Computed properties of ZnGeCS (Pmm2)

The starting structure is that of ZnSnP2 (P-4m2), with P replaced by equal parts of C and S and Sn replaced by Ge in one ordered arrangement.

Method
PBEsol: plane-wave DFT (GPAW), gave the structure
HSE06+D3(BJ): hybrid DFT (VASP), at the PBEsol geometry
PET-MAD-S 1.6: machine-learned potential, relaxed for itself
r2SCAN: meta-GGA DFT (GPAW), relaxed for itself

Computing times, on virtual CPUs of a shared server
Method | k-points | One run
PBEsol (GPAW) | 9×8×6 | 55 s on 2 CPUs
r2SCAN (GPAW) | 9×8×6 | 96 s on 2 CPUs
HSE06+D3(BJ) (VASP) | 5×5×3 | not given
PET-MAD-S 1.6 | n/a | under 1 s on 1 CPU
One run is the wall time to compute the 4-atom cell from scratch, at fixed geometry with those k-points, plus any analysis of its bands, orbitals and charges, which differs between methods.

The formation energy's elemental references include diamond-cubic C and the S8 molecule.

Structure
The crystal is orthorhombic (Pmm2). Its primitive cell in POSCAR format:
ZnGeCS
1.0
3.3419 0 0
0 3.5633 0
0 0 5.1932
C S Zn Ge
1 1 1 1
Direct
0 0.5 0.2523
0.5 0 0.7384
0 0 0.0658
0.5 0.5 0.4435

Zn has 2 C at 2.03 and 2 S at 2.38 Å; Ge has 2 C at 1.94 and 2 S at 2.35 Å.

Properties
Band gap (eV): PBEsol gives 0.23, HSE06+D3(BJ) gives 1.08, r2SCAN gives 0.56
Formation energy (eV/atom): PBEsol gives 0.117, PET-MAD-S 1.6 gives 0.021
Volume per atom (Å³): PBEsol gives 15.46, PET-MAD-S 1.6 gives 15.55, r2SCAN gives 15.56
Bulk modulus (GPa): PBEsol gives 112, PET-MAD-S 1.6 gives 106
Shear modulus (GPa): PBEsol gives 61, PET-MAD-S 1.6 gives 62
Debye temperature from elasticity (K): PBEsol gives 470, PET-MAD-S 1.6 gives 473
Highest TO phonon at Γ (cm⁻¹): PBEsol gives 720, PET-MAD-S 1.6 gives 713, r2SCAN gives 724

Stability
At 0 K, PBEsol finds no imaginary vibration at the zone centre. In PBEsol it is unstable against its elements.